Crystal record: Sc4Sb2O (I4/mmm)

Sc4Sb2O was built from Lu4Sb2O (I4/mmm; itself made from Sm4Bi2O by substitution) by replacing Lu by Sc.

VASP relaxed the cell in PBE, with PBE PAW potentials (O, Sc_sv, Sb), a 520 eV cutoff, Gaussian smearing of 0.1 eV. A copy was also relaxed with the machine-learned potential MACE-MPA-0.

Computing times, on virtual CPUs of a shared server
Method | k-points | One run
PBE (VASP) | 9×9×9 | 4 min on 1 CPU
MACE-MPA-0 | n/a | under 1 s on 1 CPU
One run is the wall time to compute the 7-atom cell from scratch, at fixed geometry with those k-points, plus any analysis of its bands, orbitals and charges, which differs between methods.

The density of states is a broadened average over interpolated bands, and can be 20% or more from the value at the Fermi level itself.

The crystal is tetragonal (I4/mmm). Its primitive cell in extended XYZ format, in Å:
7
Lattice="0 -4.244 0 -4.244 0 0 2.122 -2.122 -7.8583" pbc="T T T"
O 0 0 0
Sb 0 -4.244 -5.65
Sb -2.122 -2.122 -2.208
Sc -2.122 0 0
Sc 0 -2.122 0
Sc 0 -4.244 -2.718
Sc -2.122 -2.122 -5.141

Method | Formation energy (eV/atom) | Volume per atom (Å³) | Bulk modulus (GPa) | Density of states at E_F (states/eV per atom)
PBE | −1.421 | 20.22 | n/a | 0.68
MACE-MPA-0 | −1.462 | 20.02 | 83 | n/a

It has no band gap in PBE, and the states at the Fermi level are mainly Sc d.

At 0 K, MACE-MPA-0 finds no imaginary vibration in a supercell of 28 atoms.